Relaxed structures: CdTe

In CdTe, one Cd atom in 16 was replaced by W or Pt. All runs used one cell of 32 atoms, in which the atoms and the lattice relaxed.

W substituting for Cd in CdTe (F-43m), 1 in 16, spin-polarized, relaxed in r2SCAN (VASP):
{"group": "I-43m", "cell": {"a": 13.082}, "sites": [["Cd", "6b", 0, 0, 0.5], ["Cd", "24g", 0.0007, 0.2483, 0.7517], ["Te", "8c", 0.1167, 0.1167, 0.1167], ["Te", "24g", 0.1242, 0.3739, 0.3739], ["W", "2a", 0, 0, 0]]}

W substituting for Cd in CdTe (F-43m), 1 in 16, spin-polarized, relaxed in PBEsol (VASP):
{"group": "I-43m", "cell": {"a": 12.957}, "sites": [["Cd", "6b", 0, 0, 0.5], ["Cd", "24g", 0.0007, 0.2484, 0.7516], ["Te", "8c", 0.1164, 0.1164, 0.1164], ["Te", "24g", 0.1242, 0.374, 0.374], ["W", "2a", 0, 0, 0]]}

Pt substituting for Cd in CdTe (F-43m), 1 in 16, spin-polarized, relaxed in r2SCAN (VASP):
{"group": "I-43m", "cell": {"a": 13.036}, "sites": [["Cd", "6b", 0, 0, 0.5], ["Cd", "24g", 0.0022, 0.2472, 0.2472], ["Pt", "2a", 0, 0, 0], ["Te", "8c", 0.1162, 0.1162, 0.1162], ["Te", "24g", 0.1257, 0.1257, 0.6258]]}

Pt substituting for Cd in CdTe (F-43m), 1 in 16, spin-polarized, relaxed in PBEsol (VASP):
{"group": "I-43m", "cell": {"a": 12.908}, "sites": [["Cd", "6b", 0, 0, 0.5], ["Cd", "24g", 0.0028, 0.2474, 0.2474], ["Pt", "2a", 0, 0, 0], ["Te", "8c", 0.1162, 0.1162, 0.1162], ["Te", "24g", 0.1254, 0.1254, 0.6261]]}
